Crystal record: CuRuAl12 (R-3)

This crystal was derived from NiAl6 (R-3; itself made from Al by substitution) by replacing 50% of the Ni by Cu in an ordered pattern, then replacing Ni by Ru.

Method
We optimised the atoms and lattice with plane-wave r2SCAN in VASP, keeping the symmetry. For comparison we relaxed it with the machine-learned potential MACE-MPA-0.

Computing times, on virtual CPUs of a shared Intel Xeon server
Method | k-points | One run
r2SCAN (VASP) | 6×6×6 | not given
r2SCAN (GPAW) | 6×6×6 | 5.1 min on 8 CPUs
TM (VASP) | 6×6×6 | not given
MACE-MPA-0 | n/a | under 1 s on 1 CPU
One run is the wall time to compute the 14-atom cell from scratch, at fixed geometry with those k-points, plus any analysis of its bands, orbitals and charges, which differs between methods.

The density of states is a broadened average over interpolated bands, and can be 20% or more from the value at the Fermi level itself.

Structure
The crystal is trigonal (R-3). Its primitive cell in fractional coordinates:
a, b, c = 6.229, 6.229, 6.229 Å; α, β, γ = 108.53°, 108.53°, 71.47°
Al 0.0897 0.6731 0.0271
Al 0.6086 0.1777 0.5278
Al 0.6731 0.9729 0.9103
Al 0.1777 0.4722 0.3914
Al 0.8269 0.5271 0.5897
Al 0.3223 0.0278 0.1086
Al 0.4103 0.8269 0.4729
Al 0.8914 0.3223 0.9722
Al 0.9729 0.0897 0.3269
Al 0.4722 0.6086 0.8223
Al 0.5271 0.4103 0.1731
Al 0.0278 0.8914 0.6777
Cu 0.25 0.25 0.75
Ru 0.75 0.75 0.25

Stability
At 0 K, MACE-MPA-0 finds no imaginary vibration at the zone centre.

Properties
Property | Method and value
Formation energy (eV/atom) | r2SCAN gives −0.149, MACE-MPA-0 gives −0.116
Volume per atom (Å³) | r2SCAN gives 15.07, MACE-MPA-0 gives 15.42
Bulk modulus (GPa) | MACE-MPA-0 gives 103
Density of states within 0.4 eV of E_F (states/eV per atom) | r2SCAN gives 0.33

It has no band gap in r2SCAN.